Tetragonal Ta3MoC4 from first principles

Ta3MoC4 was built from Ti3MoC4 (I4/mmm) by replacing Ti by Ta.

Structure relaxed by r2SCAN in our DFT code. Relaxed separately: the hybrid HSE06 (our DFT code) and PBEsol (our DFT code).

Computing times, on virtual CPUs of a shared AMD EPYC server
Method | k-points | One run
r2SCAN (our DFT code) | 11×11×11 | 66 s on 1 CPU
r2SCAN (VASP) | 11×11×11 | not given
PBEsol (our DFT code) | 11×11×11 | 40 s on 1 CPU
TASK (VASP) | 11×11×11 | not given
r2SCAN+SOC (our DFT code) | 11×11×11 | 2.3 min on 1 CPU
HSE06 (our DFT code) | 9×9×9 | 70 s on 8 CPUs
HISS (our DFT code) | 9×9×9 | 64 s on 8 CPUs
RPA@r2SCAN (VASP) | n/a | not given
One run is the wall time to compute the 8-atom cell from scratch, at fixed geometry with those k-points, plus any analysis of its bands, orbitals and charges, which differs between methods. The RPA's time for a cell covers about twenty starts of its program, on the primitive cell and several k-meshes, which count as one run.

The formation energy's elemental references include diamond-cubic C. HSE06 tends to make a metal's bands too wide and its moments too large, so a GGA is often nearer to measurement. The density of states is a broadened average over interpolated bands, and can be 20% or more from the value at the Fermi level itself.

Formation energy (eV/atom): r2SCAN gives −0.527, HSE06 gives −0.512, PBEsol gives −0.488
Volume per atom (Å³): r2SCAN gives 10.94, HSE06 gives 10.80, PBEsol gives 10.76
Bulk modulus (GPa): PBEsol gives 347
Density of states at E_F (states/eV per atom): r2SCAN gives 0.39, HSE06 gives 0.32, PBEsol gives 0.40
Shear modulus (GPa): PBEsol gives 221

It has no band gap in r2SCAN, and the states at the Fermi level are mainly Ta d and Mo d. It has none in HSE06 or HISS either. The machine-learned potential PET-OMAD-S disagrees on the shear modulus, giving 153 GPa.

At 0 K, PBEsol finds no imaginary vibration at the zone centre, though the machine-learned potential PET-OMAD-S finds it unstable, with imaginary vibration at the zone centre (down to 113i cm⁻¹). The RPA's numerical error is about 5 meV per atom in a crystal with a clear gap and 15 in one without, or at times three times that, so it doesn't resolve smaller differences. In RPA@r2SCAN (VASP), at the r2SCAN geometry, this crystal's formation energy from the elements is −0.519 eV/atom.

The crystal is tetragonal (I4/mmm). Its primitive cell in JSON:
{"lattice_angstrom": [[-2.2215, 2.2215, 4.4321], [2.2215, -2.2215, 4.4321], [2.2215, 2.2215, -4.4321]], "species": ["C", "C", "C", "C", "Ta", "Ta", "Ta", "Mo"], "fractional": [[0.5, 0.0, 0.5], [0.0, 0.5, 0.5], [0.2473, 0.2473, 0.0], [0.7527, 0.7527, 0.0], [0.0, 0.0, 0.0], [0.75, 0.25, 0.5], [0.25, 0.75, 0.5], [0.5, 0.5, 0.0]]}